Relaxed structures: LaPb2TaO6

In LaPb2TaO6, every La atom was replaced by Sc, Fe or Bi. Each began in the structure of LaPb2TaO6, and the atoms and the lattice relaxed within its symmetry.

ScPb2TaO6 (C2/m), relaxed in PBEsol (VASP):
{"group": "C2/m", "cell": {"a": 9.864, "b": 5.715, "c": 5.764, "beta": 125.49}, "sites": [["O", "4i", 0.2428, 0.5, 0.3078], ["O", "8j", 0.0372, 0.255, 0.7952], ["Pb", "4i", 0.2491, 0, 0.2372], ["Sc", "2c", 0, 0, 0.5], ["Ta", "2b", 0, 0.5, 0]]}
